Computed properties of VNi2Ga (P4/mmm)

VNi2Ga was derived from MoNi2Zn (P4/mmm) by replacing Zn by Ga, then replacing Mo by V.

r2SCAN: meta-GGA DFT (VASP), gave the structure
HSE06: hybrid DFT (VASP), at the r2SCAN geometry
PBEsol: plane-wave DFT (VASP), relaxed for itself
MACE-MPA-0: machine-learned potential, relaxed for itself

Computing times, on virtual CPUs of a shared Intel Xeon server
Method | k-points | One run
r2SCAN (VASP) | 14×14×5 | not given
r2SCAN (GPAW) | 14×14×5 | 2.6 min on 4 CPUs
PBEsol (VASP) | 14×14×5 | not given
MS2 (VASP) | 14×14×5 | not given
HSE06 (VASP) | 14×14×6 | not given
MACE-MPA-0 | n/a | under 1 s on 1 CPU
One run is the wall time to compute the 4-atom cell from scratch, at fixed geometry with those k-points, plus any analysis of its bands, orbitals and charges, which differs between methods. HSE06 (VASP) takes its exact exchange from every second k-point along each axis.

The properties listed below are for a state with no moment on Ni. HSE06 tends to make a metal's bands too wide and its moments too large, so a GGA is often nearer to measurement. The density of states is a broadened average over interpolated bands, and can be 20% or more from the value at the Fermi level itself.

data_VNi2Ga
_symmetry_space_group_name_H-M 'P4/mmm'
_symmetry_Int_Tables_number 123
_cell_length_a 2.634
_cell_length_b 2.634
_cell_length_c 6.809
_cell_angle_alpha 90
_cell_angle_beta 90
_cell_angle_gamma 90
loop_
_atom_site_label
_atom_site_fract_x
_atom_site_fract_y
_atom_site_fract_z
Ni1 0.5 0.5 0.257
Ga1 0 0 0.5
V1 0 0 0

Formation energy (eV/atom): r2SCAN gives −0.260, PBEsol gives −0.295, MACE-MPA-0 gives −0.269
Volume per atom (Å³): r2SCAN gives 11.81, PBEsol gives 11.68, MACE-MPA-0 gives 12.18
Bulk modulus (GPa): r2SCAN gives 198, PBEsol gives 199, MACE-MPA-0 gives 166
Density of states at E_F (states/eV per atom): r2SCAN gives 0.91, HSE06 gives 0.55, PBEsol gives 0.94
Shear modulus (GPa): r2SCAN gives 73, PBEsol gives 76, MACE-MPA-0 gives 65
Debye temperature from elasticity (K): r2SCAN gives 434, PBEsol gives 440, MACE-MPA-0 gives 410
Highest phonon at Γ (cm⁻¹): PBEsol gives 283, MACE-MPA-0 gives 225

It has no band gap in r2SCAN, and the states at the Fermi level are mainly Ni d and V d. It has none in HSE06 either.

At 0 K, PBEsol finds no imaginary vibration at the zone centre.